Orthorhombic OsAsP from first principles

This crystal was derived from OsP2 (Pnnm) by making a 2 + 2 superlattice of P and As (001) planes.

Method
Structure relaxed by PBEsol in the program VASP. Relaxed separately: the machine-learned potential PET-OMat-S.

Computing times, on virtual CPUs of a shared Intel Xeon server
Method | k-points | One run
PBEsol (VASP) | 5×5×5 | 1.7 min on 1 CPU
PET-OMat-S | n/a | under 1 s on 1 CPU
One run is the wall time to compute the 12-atom cell from scratch, at fixed geometry with those k-points, plus any analysis of its bands, orbitals and charges, which differs between methods.

Spin-orbit coupling is left out of the properties listed below, though the crystal holds Os. The formation energy's elemental references include orthorhombic P.

Structure
Orthorhombic, P21212 (No. 18), with a = 5.259 Å, b = 6.051 Å, c = 5.942 Å
As 4c (0.170, 0.365, 0.126)
P 4c (0.164, 0.371, 0.623)
Os 2a (0, 0, 0.134), 2a (0, 0, 0.617)

Properties
Property | PBEsol | PET-OMat-S
Band gap (eV) | 0.48 | n/a
Formation energy (eV/atom) | −0.383 | −0.324
Volume per atom (Å³) | 15.76 | 16.22
Bulk modulus (GPa) | 205 | 186
Harmonic-mean electron mass (m_e) | 1.066 | n/a
Harmonic-mean hole mass (m_e) | 1.12 | n/a
Shear modulus (GPa) | 141 | 115
Debye temperature from elasticity (K) | 484 | 440

In PBEsol the gap is indirect; the valence edge is mainly Os d; the conduction edge is mainly Os d.

Stability
At 0 K, PBEsol finds no imaginary vibration at the zone centre.